Relaxed structures: ZrGe3O8

In ZrGe3O8, one Ge atom in 6 (site 2 of 2) was replaced by Nb, Hf or Bi. All runs used one cell of 24 atoms, in which the atoms and the lattice relaxed.

Nb substituting for Ge (site 2 of 2) in ZrGe3O8 (Immm), 1 in 6, spin-polarized, relaxed in r2SCAN (VASP):
24
Lattice="6.1081 0 0 0 6.4026 0 0 0 6.5086" pbc="T T T"
Nb 1.513 0 0
Ge 4.605 0 0
O 4.686 1.935 0
O 1.355 1.965 0
Zr 3.066 3.201 0
Ge 6.067 3.201 0
O 1.355 4.438 0
O 4.686 4.468 0
O 5.988 0 1.225
O 3.149 0 1.261
O 0.005 3.201 2.027
O 3.043 3.201 2.048
Zr 0.029 0 3.254
Ge 3.115 0 3.254
O 1.679 1.275 3.254
O 4.49 1.305 3.254
Ge 1.564 3.201 3.254
Ge 4.55 3.201 3.254
O 1.679 5.128 3.254
O 4.49 5.097 3.254
O 0.005 3.201 4.481
O 3.043 3.201 4.46
O 3.149 0 5.248
O 5.988 0 5.284

Nb substituting for Ge (site 2 of 2) in ZrGe3O8 (Immm), 1 in 6, spin-polarized, relaxed in PBEsol (VASP):
24
Lattice="6.1024 0 0 0 6.4154 0 0 0 6.5289" pbc="T T T"
Nb 1.519 0 0
Ge 4.609 0 0
O 4.676 1.939 0
O 1.364 1.965 0
Zr 3.062 3.208 0
Ge 6.063 3.208 0
O 1.364 4.45 0
O 4.676 4.477 0
O 6.024 0 1.226
O 3.109 0 1.262
O 0.002 3.208 2.033
O 3.043 3.208 2.051
Zr 0.025 0 3.264
Ge 3.099 0 3.264
O 1.665 1.278 3.264
O 4.489 1.297 3.264
Ge 1.563 3.208 3.264
Ge 4.547 3.208 3.264
O 1.665 5.138 3.264
O 4.489 5.118 3.264
O 0.002 3.208 4.496
O 3.043 3.208 4.477
O 3.109 0 5.267
O 6.024 0 5.302

Hf substituting for Ge (site 2 of 2) in ZrGe3O8 (Immm), 1 in 6, relaxed in r2SCAN (VASP):
24
Lattice="6.078 0 0 0 6.4355 0 0 0 6.543" pbc="T T T"
Hf 1.523 0 0
Ge 4.598 0 0
O 4.662 1.934 0
O 1.347 2.001 0
Zr 3.036 3.218 0
Ge 6.042 3.218 0
O 1.347 4.434 0
O 4.662 4.501 0
O 5.966 0 1.245
O 3.155 0 1.284
O 6.075 3.218 2.047
O 3.025 3.218 2.062
Zr 0.001 0 3.272
Ge 3.099 0 3.272
O 1.666 1.271 3.272
O 4.461 1.315 3.272
Ge 1.55 3.218 3.272
Ge 4.526 3.218 3.272
O 4.461 5.121 3.272
O 1.666 5.165 3.272
O 3.025 3.218 4.481
O 6.075 3.218 4.496
O 3.155 0 5.259
O 5.966 0 5.298

Hf substituting for Ge (site 2 of 2) in ZrGe3O8 (Immm), 1 in 6, relaxed in PBEsol (VASP):
24
Lattice="6.0834 0 0 0 6.4415 0 0 0 6.5461" pbc="T T T"
Hf 1.526 0 0
Ge 4.605 0 0
O 4.658 1.939 0
O 1.351 2.003 0
Zr 3.035 3.221 0
Ge 6.046 3.221 0
O 1.351 4.438 0
O 4.658 4.503 0
O 5.976 0 1.248
O 3.155 0 1.283
O 6.08 3.221 2.048
O 3.027 3.221 2.059
Zr 0.004 0 3.273
Ge 3.105 0 3.273
O 1.663 1.268 3.273
O 4.474 1.313 3.273
Ge 1.551 3.221 3.273
Ge 4.53 3.221 3.273
O 4.474 5.129 3.273
O 1.663 5.174 3.273
O 3.027 3.221 4.487
O 6.08 3.221 4.498
O 3.155 0 5.263
O 5.976 0 5.298

Bi substituting for Ge (site 2 of 2) in ZrGe3O8 (Immm), 1 in 6, spin-polarized, relaxed in r2SCAN (VASP):
24
Lattice="6.169 0 0 0 6.4958 0 0 0 6.5763" pbc="T T T"
Bi 1.533 0 0
Ge 4.652 0 0
O 4.728 1.96 0
O 1.368 2.096 0
Zr 3.111 3.248 0
Ge 6.098 3.248 0
O 1.368 4.4 0
O 4.728 4.536 0
O 3.29 0 1.328
O 5.957 0 1.28
O 3.066 3.248 2.076
O 6.161 3.248 2.061
Zr 0.007 0 3.288
Ge 3.172 0 3.288
O 1.698 1.267 3.288
O 4.541 1.336 3.288
Ge 1.578 3.248 3.288
Ge 4.595 3.248 3.288
O 1.698 5.229 3.288
O 4.541 5.16 3.288
O 3.066 3.248 4.501
O 6.161 3.248 4.515
O 3.29 0 5.249
O 5.957 0 5.296

Bi substituting for Ge (site 2 of 2) in ZrGe3O8 (Immm), 1 in 6, spin-polarized, relaxed in PBEsol (VASP):
24
Lattice="6.1744 0 0 0 6.5041 0 0 0 6.5818" pbc="T T T"
Bi 1.533 0 0
Ge 4.654 0 0
O 4.726 1.965 0
O 1.378 2.102 0
Zr 3.117 3.252 0
Ge 6.105 3.252 0
O 1.378 4.402 0
O 4.726 4.539 0
O 3.286 0 1.326
O 5.961 0 1.285
O 3.07 3.252 2.074
O 6.167 3.252 2.062
Zr 0.007 0 3.291
Ge 3.175 0 3.291
O 1.694 1.263 3.291
O 4.554 1.333 3.291
Ge 1.581 3.252 3.291
Ge 4.6 3.252 3.291
O 1.694 5.241 3.291
O 4.554 5.171 3.291
O 3.07 3.252 4.508
O 6.167 3.252 4.52
O 3.286 0 5.256
O 5.961 0 5.297
